Relaxed structures: HfNiSi

Films of HfNiSi with (110) faces were cut to different thicknesses. Each has the bulk's composition, and bare surfaces. Indices refer to the conventional cell of the ordered crystal (F-43m). The in-plane lattice was held at the bulk's, and all atoms relaxed.

HfNiSi (F-43m), relaxed in PBEsol (GPAW):
{"group": "F-43m", "cell": {"a": 5.734}, "sites": [["Hf", "4c", 0.25, 0.25, 0.25], ["Ni", "4a", 0, 0, 0], ["Si", "4d", 0.25, 0.25, 0.75]]}

The (110) surface of HfNiSi (F-43m), 4.0 Å film, relaxed in PBEsol (GPAW):
6
Lattice="5.7343 0 0 0 4.0548 0 0 0 15.0224" pbc="T T F"
Ni 2.795 2.027 6.52
Si 1.456 0 6.574
Hf 4.351 0 6.581
Hf 1.484 2.027 8.442
Si 4.323 2.027 8.448
Ni 5.662 0 8.503

The (110) surface of HfNiSi (F-43m), 6.1 Å film, relaxed in PBEsol (GPAW):
9
Lattice="5.7343 0 0 0 4.0548 0 0 0 17.0449" pbc="T T F"
Hf 4.36 0 6.455
Si 1.58 0 6.589
Ni 2.845 2.027 6.593
Ni 5.589 0 8.522
Hf 1.314 2.027 8.522
Si 4.2 2.027 8.522
Si 1.58 0 10.456
Ni 2.845 2.027 10.452
Hf 4.36 0 10.59

The (110) surface of HfNiSi (F-43m), 8.1 Å film, relaxed in PBEsol (GPAW):
12
Lattice="5.7343 0 0 0 4.0548 0 0 0 19.0673" pbc="T T F"
Hf 4.374 0 6.442
Si 1.595 0 6.625
Ni 2.855 2.027 6.592
Ni 5.648 0 8.499
Si 4.242 2.027 8.46
Hf 1.357 2.027 8.56
Hf 4.224 0 10.507
Si 1.375 0 10.607
Ni 2.781 2.027 10.568
Si 4.462 2.027 12.442
Ni 5.722 0 12.475
Hf 1.507 2.027 12.625

The (110) surface of HfNiSi (F-43m), 10.1 Å film, relaxed in PBEsol (GPAW):
15
Lattice="5.7343 0 0 0 4.0548 0 0 0 21.0898" pbc="T T F"
Hf 4.387 0 6.45
Si 1.604 0 6.604
Ni 2.872 2.027 6.583
Ni 5.651 0 8.508
Hf 1.374 2.027 8.536
Si 4.252 2.027 8.477
Si 1.384 0 10.545
Hf 4.245 0 10.545
Ni 2.834 2.027 10.545
Ni 5.651 0 12.582
Hf 1.374 2.027 12.553
Si 4.252 2.027 12.612
Si 1.604 0 14.486
Ni 2.872 2.027 14.507
Hf 4.387 0 14.64
